Relaxed structures: SrTiP2O8

In SrTiP2O8, one P atom in 8 was replaced by Si, Ge or As. All runs used one cell of 48 atoms, in which the atoms and the lattice relaxed.

SrTiP2O8 (C2/c), relaxed in HSE06:
{"group": "C2/c", "cell": {"a": 16.654, "b": 5.17, "c": 8.207, "beta": 117.04}, "sites": [["O", "8f", 0.0487, 0.2829, 0.6034], ["O", "8f", 0.1469, 0.023, 0.3495], ["O", "8f", 0.1665, 0.4596, 0.8952], ["O", "8f", 0.2144, 0.2317, 0.6857], ["P", "8f", 0.1426, 0.2378, 0.7532], ["Sr", "4e", 0, 0.3194, 0.25], ["Ti", "4d", 0.25, 0.25, 0.5]]}

SrTiP2O8 (C2/c), relaxed in PBEsol:
{"group": "C2/c", "cell": {"a": 16.487, "b": 5.184, "c": 8.169, "beta": 117.05}, "sites": [["O", "8f", 0.047, 0.2853, 0.6011], ["O", "8f", 0.1444, 0.0258, 0.3499], ["O", "8f", 0.1659, 0.4579, 0.8994], ["O", "8f", 0.2163, 0.2292, 0.6903], ["P", "8f", 0.1418, 0.2365, 0.7545], ["Sr", "4e", 0, 0.3227, 0.25], ["Ti", "4d", 0.25, 0.25, 0.5]]}

SrTiP2O8 (C2/c), relaxed in revPBE0:
{"group": "C2/c", "cell": {"a": 16.84, "b": 5.189, "c": 8.275, "beta": 117.12}, "sites": [["O", "8f", 0.0496, 0.283, 0.6041], ["O", "8f", 0.1479, 0.0223, 0.3483], ["O", "8f", 0.1672, 0.4597, 0.8934], ["O", "8f", 0.2134, 0.2326, 0.6828], ["P", "8f", 0.1431, 0.2382, 0.7522], ["Sr", "4e", 0, 0.3206, 0.25], ["Ti", "4d", 0.25, 0.25, 0.5]]}

Si substituting for P in SrTiP2O8 (C2/c), 1 in 8, spin-polarized, relaxed in PBEsol:
48
Lattice="8.237 -2.6043 -0.1113 4.5315 2.6207 7.2041 -3.712 -5.2124 7.3032" pbc="T T T"
O 5.291 -2.505 0.986
O 2.876 -1.189 1.369
P 1.404 -1.231 1.821
O 1.088 0.121 2.519
O 6.003 -4.073 2.823
O 1.254 -2.395 2.86
Ti 10.49 -1.3 3.522
Ti 2.264 -3.906 3.596
O 6.658 -1.137 4.177
O 3.294 -0.214 4.345
O 3.433 -2.728 4.682
O 9.286 -1.393 4.85
O 0.999 -4.008 4.986
Sr 5.446 -4.286 5.379
P 3.137 -1.368 5.387
Si 7.749 -1.363 5.362
Sr 5.425 0.954 5.396
P -0.463 -3.972 5.469
O 1.67 -1.397 5.864
O 7.422 -2.783 6.102
O 7.585 -0.104 6.402
O 4.15 -6.342 6.479
O -0.608 -2.822 6.515
O 4.136 -1.134 6.504
Ti 8.609 -3.885 7.116
Ti 8.618 1.291 7.133
O 4.938 -4.059 7.894
O 9.658 -2.393 7.888
O 4.938 1.141 7.91
O 1.461 -5.021 8.035
O 1.603 -2.493 8.31
O 7.407 -3.81 8.566
P 9.522 -1.226 8.919
Sr 3.616 -6.15 8.991
P 1.289 -3.837 9.032
P 5.932 -3.835 9.018
Sr 3.609 -0.927 9.015
O 8.063 -1.185 9.413
O -0.157 -3.809 9.528
O 5.63 -2.475 9.724
O 5.767 -4.993 10.05
O 2.328 -4.011 10.152
O 7.808 -2.794 11.54
O 3.066 -1.115 11.56
O 7.976 -5.304 11.865
P 7.668 -3.957 12.579
O 6.207 -3.982 13.067
O 3.76 -2.693 13.394

Ge substituting for P in SrTiP2O8 (C2/c), 1 in 8, spin-polarized, relaxed in HSE06:
48
Lattice="8.3085 -2.616 -0.1418 4.5422 2.6239 7.2525 -3.767 -5.2257 7.3835" pbc="T T T"
O 5.248 -2.527 0.96
O 2.853 -1.166 1.312
P 1.413 -1.215 1.823
O 1.123 0.121 2.545
O 6.022 -4.036 2.807
O 1.281 -2.393 2.827
Ti 2.267 -3.898 3.611
Ti 2.287 1.303 3.626
O 6.683 -1.29 4.063
O 3.288 -0.212 4.415
O 3.395 -2.713 4.733
O 9.464 -1.384 4.867
O 0.965 -3.992 4.96
Sr 5.457 -4.339 5.413
Ge 7.863 -1.409 5.442
P -0.461 -3.966 5.508
P 3.141 -1.359 5.452
Sr 5.367 1.111 5.509
O 1.708 -1.387 6
O 7.461 -2.928 6.134
O 7.533 -0.013 6.395
O 4.154 -6.391 6.464
O 4.169 -1.131 6.531
O -0.56 -2.873 6.6
Ti 0.38 -1.356 7.35
O 4.999 -4.09 7.951
O 9.651 -2.404 7.968
O 4.923 1.21 7.995
O 1.406 -5.029 8.097
O 1.582 -2.532 8.465
O 7.447 -3.865 8.62
Sr 3.664 -6.166 8.903
P 9.536 -1.227 8.975
P 5.983 -3.864 9.072
Sr 3.597 -0.917 9.092
P 1.296 -3.894 9.156
O 8.101 -1.187 9.511
O -0.139 -3.859 9.67
O 5.693 -2.505 9.765
O 5.804 -5.026 10.086
O 2.318 -4.156 10.243
O 7.779 -2.778 11.65
O 3.054 -1.072 11.694
O 7.962 -5.273 11.905
P 7.646 -3.959 12.646
O 6.222 -3.991 13.195
O 3.786 -2.691 13.448
Ti 4.89 -3.893 14.553

Ge substituting for P in SrTiP2O8 (C2/c), 1 in 8, spin-polarized, relaxed in PBEsol:
48
Lattice="8.2396 -2.615 -0.1379 4.5125 2.6395 7.2083 -3.7352 -5.2295 7.3242" pbc="T T T"
O 5.283 -2.525 0.975
O 2.874 -1.166 1.383
P 1.403 -1.223 1.833
O 1.077 0.127 2.537
O 6.001 -4.108 2.803
O 1.252 -2.399 2.86
Ti 2.253 -3.917 3.591
Ti 2.263 1.31 3.62
O 6.534 -1.069 4.015
O 3.286 -0.221 4.339
O 3.415 -2.737 4.699
O 9.368 -1.386 4.861
O 0.989 -4.023 4.982
Ge 7.695 -1.353 5.294
Sr 5.411 -4.353 5.364
P 3.133 -1.367 5.392
Sr 5.364 1.028 5.442
P -0.465 -3.988 5.484
O 1.67 -1.392 5.894
O 7.347 -2.889 6.067
O 4.142 -6.385 6.449
O -0.6 -2.852 6.546
O 4.137 -1.113 6.501
O 7.49 -0.043 6.457
Ti 8.578 -3.895 7.096
Ti 8.586 1.291 7.141
O 4.93 -4.09 7.886
O 9.611 -2.393 7.872
O 4.91 1.18 7.929
O 1.472 -5.049 8.083
O 1.608 -2.511 8.333
O 7.396 -3.829 8.567
Sr 3.64 -6.187 8.905
P 9.495 -1.228 8.911
P 1.279 -3.85 9.05
P 5.918 -3.849 9.013
Sr 3.593 -0.905 9.017
O 8.041 -1.177 9.424
O -0.166 -3.822 9.541
O 5.613 -2.48 9.706
O 5.748 -5.009 10.046
O 2.317 -3.983 10.194
O 7.751 -2.797 11.543
O 3.037 -1.106 11.586
O 7.942 -5.303 11.842
P 7.616 -3.969 12.57
O 6.169 -3.998 13.093
O 3.74 -2.689 13.411

Ge substituting for P in SrTiP2O8 (C2/c), 1 in 8, spin-polarized, relaxed in r2SCAN:
48
Lattice="8.2357 -2.6176 -0.1196 4.5258 2.6391 7.2337 -3.7176 -5.2366 7.335" pbc="T T T"
O 5.249 -2.535 0.946
O 2.847 -1.167 1.36
P 1.392 -1.217 1.84
O 1.088 0.119 2.563
O 5.985 -4.037 2.815
O 1.248 -2.396 2.848
Ti 2.256 -3.908 3.599
Ti 2.273 1.31 3.622
O 6.599 -1.246 4.055
O 3.299 -0.215 4.374
O 3.415 -2.719 4.7
O 9.409 -1.383 4.925
O 0.987 -4.005 4.99
Sr 5.422 -4.324 5.398
P 3.148 -1.363 5.414
Ge 7.771 -1.384 5.411
P -0.457 -3.972 5.497
Sr 5.347 1.11 5.486
O 1.701 -1.395 5.936
O 7.382 -2.9 6.143
O 4.149 -6.411 6.436
O 7.47 -0.008 6.421
O 4.164 -1.131 6.508
O -0.576 -2.867 6.581
Ti 0.388 -1.337 7.306
O 4.954 -4.09 7.932
O 9.629 -2.404 7.945
O 4.897 1.222 7.978
O 1.456 -5.042 8.053
O 1.622 -2.535 8.408
O 7.404 -3.857 8.631
Sr 3.654 -6.219 8.884
P 9.497 -1.217 8.943
P 1.317 -3.894 9.093
P 5.93 -3.863 9.063
Sr 3.6 -0.929 9.056
O 8.046 -1.172 9.441
O -0.129 -3.86 9.576
O 5.633 -2.502 9.758
O 5.746 -5.027 10.08
O 2.333 -4.129 10.211
O 7.779 -2.778 11.585
O 3.061 -1.07 11.639
O 7.954 -5.275 11.84
P 7.635 -3.96 12.585
O 6.197 -3.987 13.106
O 3.759 -2.679 13.423
Ti 4.887 -3.899 14.494

Ge substituting for P in SrTiP2O8 (C2/c), 1 in 8, spin-polarized, relaxed in revPBE0:
48
Lattice="8.3983 -2.6289 -0.1407 4.5914 2.6307 7.3103 -3.8044 -5.2472 7.4432" pbc="T T T"
O 5.28 -2.544 0.977
O 2.881 -1.177 1.305
P 1.441 -1.224 1.83
O 1.159 0.115 2.557
O 6.079 -4.061 2.817
O 1.311 -2.408 2.834
Ti 2.293 -3.916 3.642
Ti 2.315 1.306 3.656
O 6.772 -1.298 4.107
O 3.311 -0.211 4.468
O 3.41 -2.719 4.778
O 9.556 -1.39 4.88
O 0.966 -4.006 4.976
Sr 5.518 -4.364 5.46
P -0.456 -3.983 5.547
P 3.161 -1.364 5.503
Ge 7.963 -1.42 5.488
Sr 5.421 1.114 5.56
O 1.727 -1.387 6.06
O 7.558 -2.944 6.178
O 7.63 -0.017 6.436
O 4.185 -6.414 6.521
O -0.546 -2.888 6.642
O 4.195 -1.142 6.583
Ti 0.385 -1.367 7.406
O 5.072 -4.11 8.021
O 9.738 -2.418 8.038
O 4.993 1.211 8.062
O 1.408 -5.052 8.173
O 1.582 -2.547 8.533
O 7.528 -3.892 8.672
Sr 3.708 -6.176 8.976
P 6.066 -3.887 9.139
P 9.628 -1.242 9.052
P 1.305 -3.911 9.233
Sr 3.634 -0.921 9.166
O 8.197 -1.205 9.612
O -0.126 -3.878 9.77
O 5.78 -2.526 9.838
O 5.889 -5.053 10.154
O 2.343 -4.167 10.309
O 7.849 -2.792 11.764
O 3.093 -1.082 11.8
O 8.035 -5.295 12.017
P 7.719 -3.977 12.761
O 6.297 -4.012 13.321
O 3.849 -2.705 13.549
Ti 4.945 -3.915 14.673

As substituting for P in SrTiP2O8 (C2/c), 1 in 8, relaxed in HSE06:
48
Lattice="8.3511 -2.6172 -0.0462 4.6381 2.5869 7.2936 -3.6926 -5.1998 7.3469" pbc="T T T"
Ti 4.171 -1.295 0.005
O 5.329 -2.5 1.074
O 2.911 -1.171 1.385
P 1.456 -1.232 1.859
O 1.157 0.111 2.575
O 6.068 -4.123 2.841
O 1.326 -2.399 2.875
Ti 2.327 -3.904 3.65
O 6.824 -1.111 4.256
O 3.342 -0.222 4.402
O 3.479 -2.721 4.747
O 1.041 -4.002 5.005
O 9.513 -1.42 5.002
P 3.2 -1.364 5.445
Sr 5.551 -4.331 5.457
P -0.396 -3.978 5.533
As 7.911 -1.394 5.457
Sr 5.536 0.979 5.46
O 1.75 -1.395 5.944
O 7.577 -2.876 6.189
O 4.207 -6.347 6.541
O 4.201 -1.122 6.543
O -0.511 -2.854 6.591
O 7.72 -0.161 6.6
Ti 0.474 -1.338 7.323
O 5.121 -4.104 8.046
O 9.786 -2.402 8
O 5.094 1.133 8.05
O 1.51 -4.996 8.098
O 1.659 -2.49 8.396
O 7.572 -3.847 8.673
Sr 3.743 -6.136 9.093
P 6.118 -3.869 9.15
P 1.39 -3.833 9.12
P 9.687 -1.272 9.058
Sr 3.728 -0.946 9.128
O -0.055 -3.806 9.625
O 8.251 -1.228 9.588
O 5.824 -2.515 9.848
O 5.979 -5.023 10.181
O 2.407 -4.031 10.207
Ti -1.344 -3.909 10.975
O 7.953 -2.823 11.724
O 3.221 -1.146 11.747
O 8.142 -5.318 12.023
P 7.828 -3.986 12.745
O 6.388 -4.03 13.26
O 3.968 -2.744 13.524

As substituting for P in SrTiP2O8 (C2/c), 1 in 8, relaxed in PBEsol:
48
Lattice="8.2598 -2.6224 -0.0572 4.5787 2.5968 7.2442 -3.6658 -5.2213 7.3106" pbc="T T T"
Ti 4.125 -1.298 -0.003
O 5.312 -2.493 1.055
O 2.885 -1.16 1.403
P 1.413 -1.228 1.858
O 1.093 0.127 2.565
O 6.022 -4.143 2.835
O 1.279 -2.398 2.889
Ti 2.294 -3.917 3.625
O 6.717 -1.096 4.208
O 3.324 -0.231 4.336
O 3.478 -2.745 4.713
O 1.034 -4.027 5.011
O 9.432 -1.432 5.011
Sr 5.479 -4.359 5.417
P 3.179 -1.375 5.396
As 7.801 -1.402 5.425
Sr 5.469 0.967 5.422
P -0.423 -3.998 5.511
O 1.712 -1.412 5.876
O 7.442 -2.9 6.15
O 4.171 -6.358 6.512
O 4.175 -1.111 6.51
O -0.545 -2.87 6.583
O 7.594 -0.166 6.591
Ti 0.46 -1.342 7.281
O 9.697 -2.404 7.916
O 1.504 -5.008 8.017
O 5.027 -4.132 7.978
O 4.998 1.127 7.984
O 1.674 -2.488 8.341
O 7.492 -3.847 8.649
Sr 3.689 -6.146 9.035
P 9.591 -1.265 8.984
P 6.018 -3.875 9.099
P 1.382 -3.843 9.055
Sr 3.675 -0.935 9.069
O -0.082 -3.809 9.537
O 8.133 -1.22 9.485
O 5.702 -2.51 9.785
O 5.871 -5.033 10.145
O 2.39 -4.062 10.16
Ti -1.349 -3.926 10.911
O 7.871 -2.842 11.611
O 3.146 -1.138 11.654
O 8.076 -5.35 11.935
P 7.742 -4.007 12.647
O 6.282 -4.054 13.138
O 3.858 -2.766 13.443
